Ta2NbP3 (P3m1)

This crystal was built from Ta2NbN3 (P3m1; itself made from TaN by substitution) by replacing N by P.

Structure relaxed by r2SCAN in the program VASP. Relaxed separately: PBEsol (VASP) and the machine-learned potential PET-OMat-S.

Computing times, on virtual CPUs of a shared AMD EPYC server
Method | k-points | One run
r2SCAN (VASP) | 9×9×2 | not given
r2SCAN (GPAW) | 9×9×2 | 9.6 min on 8 CPUs
PBEsol (VASP) | 9×9×2 | not given
LAK (VASP) | 9×9×2 | not given
PET-OMat-S | n/a | under 1 s on 1 CPU
One run is the wall time to compute the 12-atom cell from scratch, at fixed geometry with those k-points, plus any analysis of its bands, orbitals and charges, which differs between methods.

A machine-learned potential finds that this structure, once disturbed, distorts and gains at least 761 meV per atom. The formation energy's elemental references include orthorhombic P. The density of states is a broadened average over interpolated bands, and can be 20% or more from the value at the Fermi level itself.

The crystal is trigonal (P3m1). Its primitive cell in extended XYZ format, in Å:
12
Lattice="3.4699 0 0 -1.735 3.005 0 0 0 22.6548" pbc="T T T"
P 1.735 1.002 2.648
P 0 0 6.442
P 1.735 1.002 10.21
P 0 0 13.985
P 1.735 1.002 17.75
P 0 0 21.541
Nb 0 0 4.027
Nb 0 0 19.127
Ta 1.735 1.002 0.249
Ta 1.735 1.002 7.801
Ta 0 0 11.584
Ta 1.735 1.002 15.354

Method | Formation energy (eV/atom) | Volume per atom (Å³) | Density of states within 0.4 eV of E_F (states/eV per atom)
r2SCAN | −0.194 | 19.69 | 0.59
PBEsol | −0.123 | 18.70 | 0.61
PET-OMat-S | −0.083 | 19.22 | n/a

It has no band gap in r2SCAN, and the states at the Fermi level are mainly Ta d and Nb d.

At 0 K, PET-OMat-S finds it unstable, with imaginary vibration at the zone centre (down to 68i cm⁻¹).